Relaxed structures: Al5N2PAs2

In Al5N2PAs2, a fraction x of the As atoms was replaced by Sb. Every composition used one cell of 10 atoms with 2 of these sites, and the atoms and the lattice relaxed.

Al5N2PSb2 (Imm2), relaxed in PBEsol (VASP):
{"group": "Imm2", "cell": {"a": 3.204, "b": 20.943, "c": 5.02}, "sites": [["Al", "2b", 0, 0.5, 0.7535], ["Al", "4d", 0, 0.1223, 0.9305], ["Al", "4d", 0, 0.2721, 0.6771], ["N", "4d", 0, 0.2169, 0.9745], ["P", "2a", 0, 0, 0.9119], ["Sb", "4d", 0, 0.3831, 0.9603]]}
